Relaxed structures: AlInGa2P4

One point defect at a time was put into AlInGa2P4: Al-on-Ga antisite; Ga-on-In antisite; Li interstitial. The perfect cell has 32 atoms. Its lattice was held, and the atoms relaxed.

A neutral Al-on-Ga antisite in AlInGa2P4 (I-42m), 32-atom cell, relaxed in PBEsol (VASP):
{"group": "I-4", "cell": {"a": 7.846, "c": 22.252}, "sites": [["Al", "2d", 0, 0.5, 0.75], ["Al", "8g", 0.2495, 0.7498, 0.3751], ["Ga", "2a", 0, 0, 0], ["Ga", "2b", 0, 0, 0.5], ["Ga", "2c", 0, 0.5, 0.25], ["Ga", "4e", 0, 0, 0.25], ["Ga", "4f", 0, 0.5, 0.5001], ["In", "8g", 0.2498, 0.7499, 0.625], ["P", "8g", 0.0124, 0.7498, 0.4403], ["P", "8g", 0.0127, 0.25, 0.1902], ["P", "8g", 0.0128, 0.75, 0.9402], ["P", "8g", 0.0133, 0.2496, 0.6902]]}

A neutral Ga-on-In antisite in AlInGa2P4 (I-42m), 32-atom cell, relaxed in PBEsol (VASP):
{"group": "I-4m2", "cell": {"a": 7.846, "c": 22.252}, "sites": [["Al", "4e", 0, 0, 0.2497], ["Al", "4f", 0, 0.5, 0.0022], ["Ga", "2d", 0, 0.5, 0.75], ["Ga", "16j", 0.2471, 0.2529, 0.6262], ["In", "2a", 0, 0, 0], ["In", "2b", 0, 0, 0.5], ["In", "2c", 0, 0.5, 0.25], ["P", "8i", 0, 0.2369, 0.1846], ["P", "8i", 0, 0.2495, 0.6888], ["P", "8i", 0, 0.2595, 0.4329], ["P", "8i", 0, 0.2645, 0.9355]]}

A neutral Li interstitial in AlInGa2P4 (I-42m), 32-atom cell, relaxed in PBEsol (VASP):
33
Lattice="-7.8456 0 0 0 7.8456 0 3.9228 -3.9228 -11.1259" pbc="T T T"
Al -3.923 3.923 -11.051
In -3.923 0 -11.032
Al 0 0 -11.009
In 0 3.923 -10.928
P -1.865 0 -9.588
P 1.865 0 -9.588
P -2.092 3.923 -9.574
P 2.092 3.923 -9.574
Ga -1.97 -1.957 -8.259
Ga 1.97 -1.957 -8.259
Ga -1.97 1.957 -8.259
Ga 1.97 1.957 -8.259
P 0 -2.084 -6.951
P 0 2.084 -6.951
P -3.923 -1.863 -6.931
P -3.923 1.863 -6.931
In 0 0 -5.573
Al -3.923 0 -5.51
In -3.923 3.923 -5.492
Al 0 3.923 -5.482
P -5.822 0 -4.061
P -2.023 0 -4.061
P -5.982 3.923 -4.047
P -1.864 3.923 -4.047
Ga -5.923 1.994 -2.702
Ga -1.922 1.994 -2.702
Ga -5.923 5.851 -2.702
Ga -1.922 5.851 -2.702
Li -3.923 0 -2.615
P 0 1.866 -1.356
P -3.923 2.067 -1.356
P -3.923 5.779 -1.356
P 0 5.98 -1.356
